MgCuN (P42/mmc)

This crystal was built from CaCuN (P42/mmc) by replacing Ca by Mg.

Method
Structure relaxed by r2SCAN in the program VASP. Also run on that structure: the hybrid HSE06 (VASP). Relaxed separately: PBEsol (VASP) and the machine-learned potential MACE-MPA-0.

Computing times, on virtual CPUs of a shared Intel Xeon server
Method | k-points | One run
r2SCAN (VASP) | 7×7×4 | not given
r2SCAN (GPAW) | 7×7×4 | 7.1 min on 2 CPUs
PBEsol (VASP) | 7×7×4 | not given
HLE17 (VASP) | 7×7×4 | not given
SCAN (GPAW) | 7×7×4 | 6.3 min on 2 CPUs
HSE06 (VASP) | 4×4×2 | not given
sX-LDA (VASP) | 4×4×2 | not given
MACE-MPA-0 | n/a | under 1 s on 1 CPU
One run is the wall time to compute the 6-atom cell from scratch, at fixed geometry with those k-points, plus any analysis of its bands, orbitals and charges, which differs between methods.

Structure
The crystal is tetragonal, P42/mmc (No. 131), with a = 3.576 Å, c = 5.754 Å. Its sites are N 2c (0, 1/2, 0); Mg 2e (0, 0, 1/4); Cu 2b (1/2, 1/2, 0). Mg has 4 N at 2.29 Å.

Properties
Band gap (eV): r2SCAN gives 0.21, HSE06 gives 0.77, PBEsol gives 0.00
Formation energy (eV/atom): r2SCAN gives −0.367, PBEsol gives −0.333, MACE-MPA-0 gives −0.299
Volume per atom (Å³): r2SCAN gives 12.26, PBEsol gives 12.21, MACE-MPA-0 gives 12.68
Bulk modulus (GPa): PBEsol gives 123, MACE-MPA-0 gives 109
Shear modulus (GPa): PBEsol gives 60, MACE-MPA-0 gives 52
Debye temperature from elasticity (K): PBEsol gives 519, MACE-MPA-0 gives 486
Highest TO phonon at Γ (cm⁻¹): PBEsol gives 916, MACE-MPA-0 gives 855

The r2SCAN gap is so narrow that the bands may be crossed or inverted. In GPAW, r2SCAN gives a formation energy of −0.313 eV/atom.

Stability
At 0 K, PBEsol finds it unstable, with imaginary vibration at the zone centre (down to 57i cm⁻¹).